Relaxed structures from a DFT study of interstitial Si in ZnInGaO4 (R3m)

They can include metastable forms and reference structures, such as a clean host or a free molecule. Learned potentials proposed many of the starting structures, and made any amorphous part.

A periodic cell (Ga9In9O36SiZn9, charge +1, net moment 1 μB), relaxed in HSE06:
64
Lattice="-4.966 -8.6013 0 4.966 -8.6013 0 -1.6553 -4.7785 8.5883" pbc="T T T"
Zn -4.773 -8.539 0.127
Zn -1.623 -3.084 0.127
Zn 1.464 -8.504 0.161
O 3.311 -9.568 0.357
O 0.022 -15.213 0.522
O 1.588 -12.501 0.521
O -1.647 -12.442 0.517
O -1.665 -6.697 0.485
O -3.227 -9.618 0.587
O -0.074 -9.615 0.58
O 1.658 -6.616 0.58
O 0.085 -3.884 0.586
O -0.026 -17.224 2.374
Ga -0.081 -15.319 2.392
Ga 1.629 -12.356 2.392
O 3.308 -11.453 2.372
O 1.665 -8.619 2.405
Ga -1.576 -6.748 2.367
O -1.662 -14.343 2.521
Ga -1.652 -12.438 2.487
O -0.008 -11.476 2.521
Ga -3.28 -9.588 2.524
Ga -0.02 -9.583 2.538
Ga 3.306 -9.566 2.522
O -1.638 -8.599 2.541
Ga 1.658 -6.677 2.537
O -0.003 -5.768 2.54
Ga 0.032 -3.852 2.523
O 1.673 -14.356 2.613
O -3.291 -11.492 2.551
O 0.184 -15.224 4.324
O 1.68 -12.632 4.324
O -1.644 -18.177 4.446
Si 1.669 -14.353 4.416
O -1.625 -12.454 4.447
O -5.014 -12.443 4.435
O -3.329 -9.525 4.435
O -1.821 -6.605 4.355
O -3.306 -15.31 4.468
O 0.008 -9.569 4.468
In -1.666 -14.31 5.546
In -3.308 -11.482 5.473
In -0.038 -11.49 5.547
In -1.678 -8.623 5.537
In 1.658 -8.615 5.508
In -0.002 -5.722 5.537
In 0.024 -17.225 5.551
In 3.332 -11.496 5.551
O -1.61 -16.227 6.523
O -3.325 -13.373 6.547
O 1.651 -10.58 6.523
O -4.952 -10.533 6.521
O -1.679 -10.521 6.547
O -0.044 -7.631 6.534
In 1.631 -14.334 6.818
O -0.278 -13.231 6.777
O -3.305 -7.949 6.762
O -1.4 -4.65 6.763
Zn -4.95 -10.534 8.433
Zn -1.687 -16.252 8.502
Zn -3.307 -13.415 8.486
Zn -1.634 -10.518 8.486
Zn 1.634 -10.502 8.501
Zn 0.018 -7.669 8.524

A periodic cell (Ga9In9O36SiZn9, charge +4), relaxed in DD-RSH-CAM:
64
Lattice="-4.966 -8.6013 0 4.966 -8.6013 0 -1.6553 -4.7785 8.5883" pbc="T T T"
Zn -3.231 -11.57 0.015
Si -1.588 -8.667 0.028
Zn 0.103 -5.795 0.015
Zn 1.731 -14.152 0.197
Zn 4.823 -8.803 0.199
O 0.165 -15.415 0.442
O -0.223 -9.457 0.397
O -2.989 -9.441 0.475
O -1.616 -7.068 0.478
O -1.587 -12.513 0.557
O 1.679 -12.318 0.621
O 3.208 -9.674 0.621
O 1.741 -6.747 0.557
O 0.024 -3.866 0.582
O 0.076 -17.317 2.347
O 1.768 -14.385 2.346
O -3.258 -11.483 2.447
Ga 0.103 -15.379 2.499
O -1.543 -14.428 2.481
Ga -1.597 -12.491 2.506
O 0.016 -11.446 2.489
O -1.598 -8.663 2.545
O 1.621 -8.668 2.489
Ga 1.718 -6.749 2.506
O 0.015 -5.814 2.45
Ga 0.053 -3.882 2.526
Ga 1.675 -12.43 2.554
Ga -3.236 -9.608 2.633
Ga 3.301 -9.614 2.555
Ga -1.598 -6.772 2.631
O 3.364 -11.528 2.689
Ga 0.018 -9.595 2.734
O 0.137 -15.398 4.41
O -1.581 -18.115 4.463
O -3.247 -15.302 4.488
O 1.629 -12.552 4.462
O -4.859 -12.513 4.531
O -1.64 -12.516 4.488
O -3.277 -9.587 4.522
O -1.637 -6.747 4.521
O 0.038 -9.607 4.6
In 3.285 -11.483 5.229
In -1.508 -14.448 5.397
In -3.206 -11.477 5.485
In 0.035 -5.863 5.482
In 0.056 -17.24 5.584
In 1.692 -14.407 5.582
In 0.042 -11.54 5.615
In -1.607 -8.657 5.649
In 1.714 -8.643 5.616
O 1.772 -10.608 6.534
O -1.589 -16.253 6.58
O 0.015 -13.475 6.58
O -1.624 -10.592 6.631
O -3.271 -7.696 6.609
O 0.06 -7.672 6.631
O -4.885 -10.597 6.662
O -1.566 -4.846 6.658
O -3.464 -13.318 6.954
Zn -5.207 -12.313 7.465
Zn -3.222 -19.194 8.521
Zn -1.668 -16.255 8.56
Zn -0.023 -13.407 8.561
Zn -3.262 -7.702 8.554

A periodic cell (Ga9In9O36SiZn9, charge +3, net moment 1 μB), relaxed in DD-RSH-CAM:
64
Lattice="-4.966 -8.6013 0 4.966 -8.6013 0 -1.6553 -4.7785 8.5883" pbc="T T T"
Zn -0.02 -17.171 0.04
Si 1.52 -14.241 0.043
Zn 3.293 -11.438 0.041
Zn 1.671 -8.591 0.017
Zn -1.642 -8.863 0.141
Zn 0.264 -5.581 0.136
O -2.054 -6.452 0.431
O 0.19 -15.07 0.499
O 1.579 -12.674 0.503
O -1.676 -12.391 0.568
O -3.371 -9.58 0.591
O 0.07 -9.594 0.626
O 3.306 -9.535 0.593
O 1.746 -6.702 0.627
O 0.01 -3.729 0.59
O -0.061 -5.774 2.349
O -0.033 -17.087 2.416
O 3.215 -11.468 2.415
O -1.634 -8.5 2.353
O -1.6 -14.354 2.465
Ga -1.563 -12.456 2.457
O 0.063 -11.475 2.462
Ga 3.304 -9.533 2.545
Ga -3.336 -9.42 2.471
Ga -0.111 -3.839 2.47
O 1.658 -14.318 2.589
O -3.314 -11.444 2.582
Ga 0.034 -9.549 2.577
O 1.671 -8.59 2.621
Ga 1.684 -6.692 2.577
Ga 0.012 -15.243 2.712
Ga 1.639 -12.429 2.708
Ga -1.681 -6.656 2.698
O -1.527 -12.477 4.408
O -3.318 -9.364 4.401
O -0.148 -3.883 4.4
O -1.553 -18.198 4.515
O -3.324 -15.2 4.499
O -0.069 -9.561 4.5
O 0.009 -15.263 4.585
O 1.654 -12.417 4.582
O -1.655 -6.669 4.575
In -3.307 -11.447 4.677
In 1.659 -8.582 5.508
In -0.014 -17.151 5.613
In -1.657 -14.315 5.622
In 3.278 -11.451 5.611
In 0 -11.447 5.619
In -1.657 -8.576 5.631
In -0.003 -5.714 5.632
In 1.654 -14.314 5.66
O -1.684 -16.24 6.612
O -0.023 -13.345 6.643
O 1.651 -10.459 6.609
O 0.022 -7.637 6.595
O -3.331 -7.658 6.665
O -1.636 -4.722 6.664
O -3.301 -13.419 6.76
O -1.601 -10.47 6.76
O -5.078 -10.426 6.97
Zn -3.25 -11.482 7.14
Zn 0.003 -7.624 8.547
Zn -3.293 -19.068 8.578
Zn -1.665 -16.252 8.581

A periodic cell (Ga9In9O36SiZn9, charge +2), relaxed in DD-RSH-CAM:
64
Lattice="-4.966 -8.6013 0 4.966 -8.6013 0 -1.6553 -4.7785 8.5883" pbc="T T T"
Zn -4.783 -8.543 0.132
Zn -1.624 -3.073 0.131
Zn 1.471 -8.508 0.164
O 3.306 -9.565 0.343
O 0.024 -15.218 0.533
O 1.594 -12.499 0.532
O -1.649 -12.441 0.525
O -1.665 -6.697 0.499
O -3.233 -9.612 0.598
O -0.068 -9.611 0.591
O 1.658 -6.624 0.591
O 0.075 -3.882 0.598
O -0.036 -17.23 2.375
Ga -0.084 -15.324 2.392
Ga 1.632 -12.353 2.392
O 3.306 -11.441 2.374
O 1.672 -8.623 2.417
Ga -1.569 -6.752 2.371
O -1.661 -14.344 2.518
Ga -1.652 -12.438 2.494
O -3.29 -11.492 2.545
O -0.006 -11.477 2.517
Ga -3.279 -9.59 2.525
Ga -0.021 -9.587 2.539
Ga 3.306 -9.566 2.536
O -1.635 -8.604 2.536
Ga 1.66 -6.675 2.539
O 0.002 -5.768 2.535
Ga 0.034 -3.851 2.525
O 1.679 -14.359 2.603
O 0.204 -15.219 4.313
O 1.685 -12.652 4.313
Si 1.672 -14.355 4.372
O -5.014 -12.44 4.434
O -3.332 -9.526 4.434
O -1.832 -6.6 4.353
O -1.644 -18.178 4.454
O -3.305 -15.309 4.469
O -1.629 -12.451 4.452
O 0.007 -9.572 4.469
In -3.31 -11.48 5.471
In -1.682 -8.627 5.539
In 1.655 -8.613 5.491
In -0.002 -5.716 5.54
In 0.027 -17.229 5.553
In -1.672 -14.302 5.55
In -0.047 -11.488 5.551
In 3.337 -11.496 5.554
O -1.61 -16.229 6.506
O -3.328 -13.371 6.541
O 1.653 -10.578 6.507
O -4.954 -10.531 6.514
O -1.681 -10.519 6.542
O -0.045 -7.631 6.52
In 1.635 -14.336 6.816
O -0.263 -13.24 6.763
O -3.309 -7.939 6.753
O -1.41 -4.651 6.753
Zn -4.95 -10.534 8.439
Zn -1.685 -16.252 8.511
Zn -3.307 -13.414 8.499
Zn -1.634 -10.518 8.499
Zn 1.634 -10.503 8.511
Zn 0.015 -7.667 8.538

A periodic cell (Ga9In9O36SiZn9, charge +1, net moment 1 μB), relaxed in DD-RSH-CAM:
64
Lattice="-4.966 -8.6013 0 4.966 -8.6013 0 -1.6553 -4.7785 8.5883" pbc="T T T"
Zn -4.78 -8.541 0.134
Zn -1.625 -3.078 0.134
Zn 1.472 -8.508 0.168
O 3.31 -9.568 0.346
O 0.024 -15.217 0.532
O 1.592 -12.5 0.532
O -1.649 -12.441 0.526
O -1.665 -6.697 0.497
O -3.232 -9.616 0.596
O -0.07 -9.611 0.588
O 1.657 -6.621 0.588
O 0.08 -3.881 0.595
O -0.032 -17.226 2.369
Ga -0.082 -15.32 2.393
Ga 1.629 -12.355 2.393
O 3.306 -11.447 2.367
O 1.669 -8.62 2.407
Ga -1.574 -6.749 2.372
O -1.663 -14.343 2.514
Ga -1.652 -12.438 2.491
O -0.008 -11.476 2.514
Ga -3.28 -9.588 2.525
Ga -0.022 -9.585 2.537
Ga 3.306 -9.567 2.532
O -1.637 -8.601 2.533
Ga 1.659 -6.675 2.537
O -0.001 -5.768 2.532
Ga 0.032 -3.852 2.524
O 1.674 -14.357 2.607
O -3.29 -11.492 2.551
O 0.196 -15.218 4.307
O 1.681 -12.646 4.308
O -1.83 -6.6 4.34
Si 1.67 -14.354 4.389
O -1.625 -12.453 4.448
O -5.013 -12.444 4.434
O -3.328 -9.525 4.434
O -1.642 -18.178 4.45
O -3.306 -15.306 4.465
O 0.005 -9.571 4.466
In -3.308 -11.482 5.473
In -1.681 -8.628 5.542
In 1.658 -8.614 5.495
In 0 -5.717 5.542
In 0.028 -17.229 5.554
In -1.67 -14.304 5.553
In -0.045 -11.489 5.553
In 3.337 -11.498 5.554
O -1.607 -16.225 6.511
O -3.325 -13.371 6.545
O 1.651 -10.583 6.511
O -4.95 -10.534 6.517
O -1.68 -10.522 6.545
O -0.048 -7.629 6.521
In 1.631 -14.334 6.812
O -0.272 -13.235 6.774
O -3.304 -7.944 6.76
O -1.403 -4.653 6.761
Zn -4.952 -10.533 8.439
Zn -1.686 -16.254 8.509
Zn -3.308 -13.416 8.498
Zn -1.633 -10.516 8.498
Zn 1.635 -10.501 8.509
Zn 0.018 -7.668 8.532

A periodic cell (Ga9In9O36SiZn9, charge +4), relaxed in HSE06:
64
Lattice="-4.966 -8.6013 0 4.966 -8.6013 0 -1.6553 -4.7785 8.5883" pbc="T T T"
Si 1.57 -14.415 0.041
Zn 0.007 -0.029 0.003
Zn 3.234 -11.288 0.205
Zn 0.159 -5.939 0.194
O 0.191 -15.21 0.388
O 1.617 -12.793 0.451
O -1.757 -12.478 0.548
O -0.057 -9.582 0.549
O -1.969 -6.599 0.466
O -0.148 -3.942 0.454
O -3.363 -9.642 0.559
O 3.291 -9.461 0.618
O 1.756 -6.805 0.624
O -0.001 -11.552 2.37
O 3.214 -11.521 2.378
O -0.063 -5.83 2.382
O -0.021 -17.185 2.507
O -1.619 -14.416 2.471
O 1.593 -14.397 2.486
Ga -1.693 -12.492 2.494
O -3.404 -11.549 2.518
Ga -3.368 -9.621 2.507
Ga -0.022 -9.625 2.496
O -1.706 -8.617 2.511
Ga -0.083 -3.896 2.526
Ga 1.591 -12.501 2.616
Ga 3.279 -9.562 2.582
O 1.621 -8.672 2.613
Ga 1.676 -6.773 2.59
Ga -1.728 -6.729 2.6
Ga -0.021 -15.324 2.698
O -1.648 -12.479 4.441
O -0.034 -9.687 4.445
O -1.627 -18.273 4.522
O -3.349 -15.306 4.496
O 1.609 -12.496 4.502
O -3.383 -9.619 4.522
O -1.724 -6.678 4.503
O -0.103 -3.858 4.483
O -0.007 -15.312 4.581
In -1.624 -8.625 5.308
In -3.326 -11.596 5.394
In -0.09 -17.205 5.521
In 1.61 -8.657 5.536
In -1.704 -14.372 5.604
In 1.617 -14.363 5.649
In 3.219 -11.553 5.554
In -0.035 -11.531 5.569
In -0.041 -5.781 5.606
O -0.086 -7.731 6.543
O -1.713 -16.308 6.616
O -3.365 -13.385 6.596
O -0.055 -13.409 6.624
O 1.624 -10.563 6.595
O -1.69 -4.802 6.632
O -1.753 -10.588 6.664
O -3.381 -7.741 6.698
O -4.853 -10.486 6.941
Zn -3.08 -9.473 7.497
Zn -0.087 -7.722 8.52
Zn -1.782 -16.294 8.578
Zn -3.392 -13.474 8.557
Zn -0.056 -13.435 8.569
Zn 1.646 -10.531 8.558

A periodic cell (Ga9In9O36SiZn9, charge +4), relaxed in DD-RSH-CAM:
64
Lattice="-4.966 -8.6013 0 4.966 -8.6013 0 -1.6553 -4.7785 8.5883" pbc="T T T"
Si 1.579 -14.411 0.028
Zn 3.234 -11.3 0.226
Zn 0.15 -5.931 0.219
O 0.211 -15.2 0.373
O 1.627 -12.807 0.46
O -1.975 -6.583 0.472
O -0.158 -3.946 0.456
O -1.758 -12.481 0.554
O -3.365 -9.64 0.567
O -0.055 -9.581 0.557
O 3.295 -9.469 0.627
O 1.751 -6.799 0.633
O 0 -11.554 2.37
O 3.212 -11.525 2.386
O -0.068 -5.827 2.389
O -0.022 -17.18 2.508
O -1.613 -14.418 2.472
O 1.59 -14.399 2.515
Ga -1.692 -12.494 2.493
O -3.406 -11.55 2.511
Ga -3.37 -9.618 2.507
Ga -0.02 -9.624 2.496
O -1.708 -8.614 2.51
Ga -0.083 -3.894 2.532
Ga 1.586 -12.508 2.621
Ga 3.279 -9.56 2.582
O 1.623 -8.672 2.604
Ga 1.679 -6.775 2.59
Ga -1.734 -6.727 2.608
Ga -0.019 -15.324 2.717
O -1.652 -12.479 4.437
O -0.035 -9.684 4.439
O -1.623 -18.272 4.52
O -3.347 -15.307 4.491
O 1.6 -12.499 4.502
O -3.382 -9.62 4.518
O -1.722 -6.684 4.505
O -0.101 -3.852 4.484
O -0.012 -15.316 4.59
In -1.62 -8.626 5.3
In -3.321 -11.597 5.391
In -0.089 -17.206 5.52
In 3.205 -11.559 5.534
In 1.61 -8.658 5.532
In -1.705 -14.372 5.601
In 1.614 -14.367 5.646
In -0.04 -11.531 5.563
In -0.041 -5.78 5.597
O -0.08 -7.728 6.531
O -1.717 -16.31 6.607
O -3.367 -13.389 6.585
O -0.055 -13.408 6.616
O 1.623 -10.565 6.581
O -1.692 -4.801 6.616
O -1.755 -10.581 6.652
O -3.381 -7.747 6.69
O -4.829 -10.47 6.946
Zn -3.073 -9.469 7.487
Zn -0.088 -7.722 8.522
Zn -1.784 -16.296 8.582
Zn -3.395 -13.474 8.559
Zn -0.047 -13.431 8.574
Zn 1.652 -10.534 8.558
Zn -1.647 -4.803 8.587
